Relaxed structures: Au4Sn2Bi3

Films of Au4Sn2Bi3 with (010) faces were cut to different thicknesses. Each has the bulk's composition, and bare surfaces. Indices refer to the conventional cell of the ordered crystal (C2/m). The in-plane lattice was held at the bulk's, and all atoms relaxed.

Au4Sn2Bi3 (C2/m), relaxed in PBEsol:
{"group": "C2/m", "cell": {"a": 12.894, "b": 4.217, "c": 8.825, "beta": 113.66}, "sites": [["Au", "4i", 0.0272, 0, 0.6728], ["Au", "4i", 0.1762, 0.5, 0.1364], ["Bi", "2a", 0, 0, 0], ["Bi", "4i", 0.1345, 0.5, 0.4295], ["Sn", "4i", 0.1719, 0.5, 0.8206]]}

The (010) surface of Au4Sn2Bi3 (C2/m), 4.2 Å film, relaxed in r2SCAN:
18
Lattice="12.5455 0.1477 0 -2.5442 8.4908 0 0 0 15.1099" pbc="T T F"
Sn 1.867 1.914 5.896
Sn 8.135 6.725 5.896
Bi 9.511 2.41 6.173
Bi 0.491 6.228 6.173
Au -0.518 3.043 6.884
Au 10.519 5.595 6.884
Bi 0 0 7.541
Au 1.942 4.169 7.466
Au 8.06 4.469 7.466
Au 3.059 0.15 7.644
Bi 5.001 4.319 7.569
Au 6.942 8.489 7.644
Au 5.518 1.276 8.226
Au 4.483 7.363 8.226
Bi 8.036 2.057 8.937
Bi 1.966 6.582 8.937
Sn 3.134 2.405 9.213
Sn 6.867 6.233 9.213

The (010) surface of Au4Sn2Bi3 (C2/m), 4.2 Å film, relaxed in PBEsol:
18
Lattice="12.3542 0.0006 0 -2.6043 8.4321 0 0 0 15.1099" pbc="T T F"
Sn 1.929 1.969 5.874
Sn 7.821 6.464 5.874
Bi 9.313 2.335 6.137
Bi 0.437 6.098 6.137
Au -0.498 3.044 6.798
Au 10.248 5.389 6.798
Bi 0 0 7.387
Au 1.903 4.145 7.541
Au 7.847 4.288 7.541
Au 2.972 0.071 7.569
Au 6.778 8.361 7.569
Bi 4.875 4.216 7.723
Au 5.373 1.173 8.312
Au 4.377 7.26 8.312
Bi 7.916 1.882 8.973
Bi 1.834 6.551 8.973
Sn 2.946 2.248 9.236
Sn 6.804 6.185 9.236

The (010) surface of Au4Sn2Bi3 (C2/m), 6.3 Å film, relaxed in r2SCAN:
27
Lattice="12.5455 0.1477 0 -2.5442 8.4908 0 0 0 17.2197" pbc="T T F"
Bi 10.208 1.906 6.141
Bi -0.207 6.733 6.141
Au 6.043 1.443 6.719
Sn 0.592 3.336 6.693
Sn 9.409 5.302 6.693
Au 3.958 7.195 6.719
Au 2.041 0.98 6.8
Au 7.96 7.658 6.8
Bi 5.001 4.319 7.009
Bi 0 0 8.61
Sn 4.201 0.965 8.61
Bi 8.184 2.461 8.61
Au 11.244 2.916 8.61
Au 2.724 3.369 8.61
Au 7.278 5.27 8.61
Au -1.243 5.722 8.61
Bi 1.818 6.178 8.61
Sn 5.8 7.673 8.61
Bi 5.001 4.319 10.211
Au 2.041 0.98 10.42
Au 7.96 7.658 10.42
Au 6.043 1.443 10.501
Sn 0.592 3.336 10.527
Sn 9.409 5.302 10.527
Au 3.958 7.195 10.501
Bi 10.208 1.906 11.078
Bi -0.207 6.733 11.078

The (010) surface of Au4Sn2Bi3 (C2/m), 6.3 Å film, relaxed in PBEsol:
27
Lattice="12.3542 0.0006 0 -2.6043 8.4321 0 0 0 17.2197" pbc="T T F"
Bi 9.989 1.669 6.156
Bi -0.239 6.763 6.156
Au 6.01 1.369 6.689
Sn 0.487 3.362 6.718
Sn 9.263 5.07 6.718
Au 3.74 7.064 6.689
Au 2.027 1.032 6.843
Au 7.723 7.4 6.843
Bi 4.875 4.216 7.009
Bi 0 0 8.61
Sn 4.207 0.835 8.61
Bi 7.962 2.404 8.61
Au 10.941 2.768 8.61
Au 2.661 3.233 8.61
Au 7.089 5.2 8.61
Au -1.191 5.665 8.61
Bi 1.788 6.028 8.61
Sn 5.543 7.598 8.61
Bi 4.875 4.216 10.21
Au 2.027 1.032 10.377
Au 7.723 7.4 10.377
Au 6.01 1.369 10.53
Sn 0.487 3.362 10.502
Sn 9.263 5.07 10.502
Au 3.74 7.064 10.53
Bi 9.989 1.669 11.064
Bi -0.239 6.763 11.064

The (010) surface of Au4Sn2Bi3 (C2/m), 8.4 Å film, relaxed in r2SCAN:
36
Lattice="12.5455 0.1477 0 -2.5442 8.4908 0 0 0 19.3296" pbc="T T F"
Bi 9.723 2.397 6.266
Bi 0.278 6.242 6.266
Bi 5.001 4.319 6.397
Au 2.688 0.635 6.748
Sn 1.919 3.308 6.714
Sn 8.083 5.33 6.714
Au 7.314 8.003 6.748
Au 5.352 1.316 6.949
Au 4.65 7.322 6.949
Bi 0 0 7.786
Au -0.654 2.961 7.878
Au 10.655 5.677 7.878
Bi 7.629 1.967 8.411
Bi 2.372 6.672 8.411
Au 3.626 3.922 8.932
Au 6.375 4.717 8.932
Sn 3.824 1.077 9.382
Sn 6.177 7.561 9.382
Sn 1.176 3.242 9.948
Sn 8.825 5.396 9.948
Au 1.374 0.397 10.397
Au 8.627 8.241 10.397
Bi 9.917 2.5 10.918
Bi 0.084 6.138 10.918
Au 5.655 1.358 11.452
Bi 5.001 4.319 11.543
Au 4.347 7.28 11.452
Au -0.351 3.003 12.381
Au 10.352 5.636 12.381
Sn 3.082 1.011 12.615
Au 2.313 3.684 12.582
Au 7.688 4.954 12.582
Sn 6.92 7.628 12.615
Bi 0 0 12.932
Bi 7.823 2.07 13.063
Bi 2.178 6.568 13.063

The (010) surface of Au4Sn2Bi3 (C2/m), 8.4 Å film, relaxed in PBEsol:
36
Lattice="12.3542 0.0006 0 -2.6043 8.4321 0 0 0 19.3296" pbc="T T F"
Bi 9.504 2.225 6.34
Bi 0.246 6.207 6.34
Bi 4.875 4.216 6.428
Au 2.608 0.65 6.706
Au 7.142 7.783 6.706
Sn 1.781 3.31 6.761
Sn 7.969 5.123 6.761
Au 5.272 1.18 6.89
Au 4.478 7.253 6.89
Bi 0 0 7.778
Au -0.734 2.933 7.989
Au 10.484 5.499 7.989
Bi 7.422 1.857 8.522
Bi 2.328 6.575 8.522
Au 3.505 3.885 8.948
Au 6.245 4.547 8.948
Sn 3.762 1.078 9.307
Sn 5.988 7.354 9.307
Sn 1.113 3.138 10.023
Sn 8.637 5.295 10.023
Au 1.37 0.331 10.381
Au 8.38 8.102 10.381
Bi 9.807 2.36 10.808
Bi -0.057 6.073 10.808
Au 5.609 1.283 11.341
Au 4.141 7.15 11.341
Bi 4.875 4.216 11.551
Au -0.397 3.037 12.44
Au 10.147 5.396 12.44
Sn 3.094 0.906 12.569
Au 2.267 3.566 12.624
Au 7.483 4.866 12.624
Sn 6.656 7.526 12.569
Bi 0 0 12.902
Bi 7.725 1.991 12.99
Bi 2.025 6.441 12.99
